SrAu (R-3m)

This crystal was derived from SrCu (R-3m) by replacing Cu by Au.

Our DFT code relaxed the cell in r2SCAN, with our DFT code's soft PAW datasets, plane waves to 500 eV, Gaussian smearing of 0.1 eV. A copy was also relaxed with the hybrid HSE06 (our DFT code), PBEsol (our DFT code) and the machine-learned potential PET-MAD-S 1.6.

Computing times, on virtual CPUs of a shared AMD EPYC server
Method | k-points | One run
r2SCAN (our DFT code) | 11×11×11 | 88 s on 1 CPU
r2SCAN (GPAW) | 11×11×11 | not given
PBEsol (our DFT code) | 11×11×11 | 55 s on 1 CPU
r2SCAN+SOC (our DFT code) | 11×11×11 | 1.8 min on 2 CPUs
HSE06 (our DFT code) | 9×9×9 | 57 s on 12 CPUs
HISS+SOC (our DFT code) | 9×9×9 | 4.2 min on 16 CPUs
PET-MAD-S 1.6 | n/a | under 1 s on 1 CPU
One run is the wall time to compute the 4-atom cell from scratch, at fixed geometry with those k-points, plus any analysis of its bands, orbitals and charges, which differs between methods.

The Fermi velocity is from interpolated bands, which at times puts it 10 to 20% too low. HSE06 tends to make a metal's bands too wide and its moments too large, so a GGA is often nearer to measurement. The density of states is a broadened average over interpolated bands, and can be 20% or more from the value at the Fermi level itself.

The crystal is trigonal, R-3m (No. 166, hexagonal axes), with a = 4.735 Å, c = 22.372 Å. Its sites are Au 6c (0, 0, 0.3316); Sr 6c (0, 0, 0.0833).

Property | r2SCAN | HSE06 | PBEsol | PET-MAD-S 1.6
Formation energy (eV/atom) | −0.648 | −0.575 | −0.568 | −0.639
Volume per atom (Å³) | 36.20 | 36.58 | 34.64 | 36.62
Bulk modulus (GPa) | n/a | 24 | 26 | 33
Density of states at E_F (states/eV per atom) | 0.49 | 0.48 | 0.54 | n/a
Shear modulus (GPa) | n/a | 9 | 9 | 14
Debye temperature from elasticity (K) | n/a | 117 | 120 | 149
Highest phonon at Γ (cm⁻¹) | 129 | 124 | 133 | 139
Mean Fermi velocity (10⁵ m/s) | 6.2 | 6.6 | 5.7 | n/a

It has no band gap in r2SCAN. It has none in HSE06 or HISS+SOC either. PBEsol+D3(BJ) in the program GPAW disagrees on the volume per atom, giving 31.87 Å³.

At 0 K, r2SCAN finds no imaginary vibration at the zone centre.